Relaxed structures: AgZnBi

Biaxial strain was applied to AgZnBi in the (010) plane. Positive strain is tensile. Indices refer to the conventional cell of the ordered crystal (C2/m). The atoms and the rest of the lattice relaxed, so that the only stress is the imposed one.

AgZnBi (C2/m), relaxed in PBEsol:
{"group": "C2/m", "cell": {"a": 8.164, "b": 4.571, "c": 7.913, "beta": 117.85}, "sites": [["Ag", "4i", 0.1702, 0, 0.3771], ["Bi", "4i", 0.2456, 0.5, 0.1631], ["Zn", "4i", 0.0197, 0.5, 0.6742]]}

AgZnBi (C2/m), relaxed in HSE06:
{"group": "C2/m", "cell": {"a": 8.256, "b": 4.66, "c": 8.0, "beta": 116.6}, "sites": [["Ag", "4i", 0.1691, 0, 0.3818], ["Bi", "4i", 0.2497, 0.5, 0.1715], ["Zn", "4i", 0.0252, 0.5, 0.6841]]}

AgZnBi (C2/m), relaxed in HISS:
{"group": "C2/m", "cell": {"a": 7.898, "b": 4.596, "c": 8.157, "beta": 109.22}, "sites": [["Ag", "4i", 0.1419, 0, 0.4152], ["Bi", "4i", 0.2336, 0.5, 0.1819], ["Zn", "4i", 0.0591, 0.5, 0.6945]]}

AgZnBi (C2/m), -1.2% biaxial strain in the (010) plane, relaxed in r2SCAN:
{"group": "C2/m", "cell": {"a": 8.015, "b": 4.637, "c": 8.041, "beta": 115.76}, "sites": [["Ag", "4i", 0.1715, 0, 0.3821], ["Bi", "4i", 0.249, 0, 0.831], ["Zn", "4i", 0.0188, 0.5, 0.6736]]}

AgZnBi (C2/m), -1.2% biaxial strain in the (010) plane, relaxed in PBEsol:
{"group": "C2/m", "cell": {"a": 8.067, "b": 4.624, "c": 7.818, "beta": 117.86}, "sites": [["Ag", "4i", 0.1692, 0, 0.3767], ["Bi", "4i", 0.2451, 0.5, 0.162], ["Zn", "4i", 0.0205, 0.5, 0.676]]}

AgZnBi (C2/m), -1.2% biaxial strain in the (010) plane, relaxed in HSE06:
{"group": "C2/m", "cell": {"a": 8.099, "b": 4.71, "c": 7.915, "beta": 115.89}, "sites": [["Ag", "4i", 0.1673, 0, 0.384], ["Bi", "4i", 0.2474, 0.5, 0.1685], ["Zn", "4i", 0.0264, 0.5, 0.6839]]}

AgZnBi (C2/m), -1.2% biaxial strain in the (010) plane, relaxed in HISS:
{"group": "C2/m", "cell": {"a": 7.815, "b": 4.624, "c": 8.092, "beta": 109.1}, "sites": [["Ag", "4i", 0.1438, 0, 0.4149], ["Bi", "4i", 0.2371, 0.5, 0.1784], ["Zn", "4i", 0.055, 0.5, 0.6927]]}

AgZnBi (C2/m), +1.2% biaxial strain in the (010) plane, relaxed in r2SCAN:
{"group": "C2/m", "cell": {"a": 8.21, "b": 4.55, "c": 8.236, "beta": 115.76}, "sites": [["Ag", "4i", 0.1754, 0, 0.3814], ["Bi", "4i", 0.244, 0, 0.8269], ["Zn", "4i", 0.0155, 0.5, 0.6699]]}

AgZnBi (C2/m), +1.2% biaxial strain in the (010) plane, relaxed in PBEsol:
{"group": "C2/m", "cell": {"a": 8.263, "b": 4.521, "c": 8.008, "beta": 117.86}, "sites": [["Ag", "4i", 0.1716, 0, 0.3771], ["Bi", "4i", 0.2465, 0.5, 0.1639], ["Zn", "4i", 0.0185, 0.5, 0.6723]]}

AgZnBi (C2/m), +1.2% biaxial strain in the (010) plane, relaxed in HSE06:
{"group": "C2/m", "cell": {"a": 8.296, "b": 4.621, "c": 8.107, "beta": 115.89}, "sites": [["Ag", "4i", 0.1697, 0, 0.3843], ["Bi", "4i", 0.2483, 0, 0.8259], ["Zn", "4i", 0.0246, 0.5, 0.6823]]}

AgZnBi (C2/m), +1.2% biaxial strain in the (010) plane, relaxed in HISS:
{"group": "C2/m", "cell": {"a": 8.004, "b": 4.53, "c": 8.288, "beta": 109.1}, "sites": [["Ag", "4i", 0.1341, 0, 0.4175], ["Bi", "4i", 0.2155, 0.5, 0.186], ["Zn", "4i", 0.0747, 0.5, 0.6947]]}

AgZnBi (C2/m), +2.4% biaxial strain in the (010) plane, relaxed in r2SCAN:
{"group": "C2/m", "cell": {"a": 8.307, "b": 4.511, "c": 8.334, "beta": 115.76}, "sites": [["Ag", "4i", 0.1777, 0, 0.3809], ["Bi", "4i", 0.2404, 0, 0.8246], ["Zn", "4i", 0.0133, 0.5, 0.6678]]}

AgZnBi (C2/m), +2.4% biaxial strain in the (010) plane, relaxed in PBEsol:
{"group": "C2/m", "cell": {"a": 8.361, "b": 4.477, "c": 8.103, "beta": 117.86}, "sites": [["Ag", "4i", 0.1734, 0, 0.3768], ["Bi", "4i", 0.2484, 0.5, 0.1652], ["Zn", "4i", 0.0169, 0.5, 0.6704]]}

AgZnBi (C2/m), +2.4% biaxial strain in the (010) plane, relaxed in HSE06:
{"group": "C2/m", "cell": {"a": 8.394, "b": 4.582, "c": 8.203, "beta": 115.89}, "sites": [["Ag", "4i", 0.1711, 0, 0.3844], ["Bi", "4i", 0.2457, 0, 0.8235], ["Zn", "4i", 0.0232, 0.5, 0.6807]]}

AgZnBi (C2/m), +2.4% biaxial strain in the (010) plane, relaxed in HISS:
{"group": "C2/m", "cell": {"a": 8.099, "b": 4.49, "c": 8.386, "beta": 109.1}, "sites": [["Ag", "4i", 0.1316, 0, 0.4192], ["Bi", "4i", 0.2081, 0.5, 0.1902], ["Zn", "4i", 0.0803, 0.5, 0.6937]]}

AgZnBi (C2/m), +2.4% biaxial strain in the (010) plane, other dimensions held, relaxed in r2SCAN:
{"group": "C2/m", "cell": {"a": 8.307, "b": 4.592, "c": 8.334, "beta": 115.76}, "sites": [["Ag", "4i", 0.1776, 0, 0.3826], ["Bi", "4i", 0.2392, 0, 0.8207], ["Zn", "4i", 0.0138, 0.5, 0.6692]]}

AgZnBi (C2/m), +2.4% biaxial strain in the (010) plane, other dimensions held, relaxed in PBEsol:
{"group": "C2/m", "cell": {"a": 8.361, "b": 4.571, "c": 8.103, "beta": 117.86}, "sites": [["Ag", "4i", 0.1737, 0, 0.3781], ["Bi", "4i", 0.2493, 0, 0.832], ["Zn", "4i", 0.0164, 0.5, 0.6715]]}

AgZnBi (C2/m), +2.4% biaxial strain in the (010) plane, other dimensions held, relaxed in HSE06:
{"group": "C2/m", "cell": {"a": 8.394, "b": 4.662, "c": 8.203, "beta": 115.89}, "sites": [["Ag", "4i", 0.1722, 0, 0.3855], ["Bi", "4i", 0.2441, 0, 0.82], ["Zn", "4i", 0.0228, 0.5, 0.6831]]}

AgZnBi (C2/m), +2.4% biaxial strain in the (010) plane, other dimensions held, relaxed in HISS:
{"group": "C2/m", "cell": {"a": 8.099, "b": 4.588, "c": 8.386, "beta": 109.1}, "sites": [["Ag", "4i", 0.1361, 0, 0.4181], ["Bi", "4i", 0.2245, 0.5, 0.1947], ["Zn", "4i", 0.0715, 0.5, 0.6991]]}
